Relaxed structures: InGa2BP4

In InGa2BP4, every P atom was replaced by N or Sb. Each began in the structure of InGa2BP4, and the atoms and the lattice relaxed within its symmetry.

InGa2BP4 (R3m), relaxed in LDA (VASP):
{"group": "R3m", "cell": {"a": 3.734, "c": 37.244}, "sites": [["B", "3a", 0, 0, 0.498], ["Ga", "3a", 0, 0, 0.243], ["Ga", "3a", 0, 0, 0.757], ["In", "3a", 0, 0, 0.9988], ["P", "3a", 0, 0, 0.1804], ["P", "3a", 0, 0, 0.4459], ["P", "3a", 0, 0, 0.6952], ["P", "3a", 0, 0, 0.9318]]}

InGa2BN4 (R3m), unstable to distortion according to a learned potential, relaxed in LDA (CP2K):
{"group": "R3m", "cell": {"a": 3.112, "c": 30.956}, "sites": [["B", "3a", 0, 0, 0.4959], ["Ga", "3a", 0, 0, 0.2411], ["Ga", "3a", 0, 0, 0.7587], ["In", "3a", 0, 0, 0.9988], ["N", "3a", 0, 0, 0.179], ["N", "3a", 0, 0, 0.448], ["N", "3a", 0, 0, 0.6981], ["N", "3a", 0, 0, 0.9304]]}

InGa2BSb4 (R3m), relaxed in LDA (VASP):
{"group": "R3m", "cell": {"a": 4.197, "c": 41.783}, "sites": [["B", "3a", 0, 0, 0.4991], ["Ga", "3a", 0, 0, 0.2437], ["Ga", "3a", 0, 0, 0.7562], ["In", "3a", 0, 0, 0.9986], ["Sb", "3a", 0, 0, 0.181], ["Sb", "3a", 0, 0, 0.4448], ["Sb", "3a", 0, 0, 0.694], ["Sb", "3a", 0, 0, 0.9324]]}
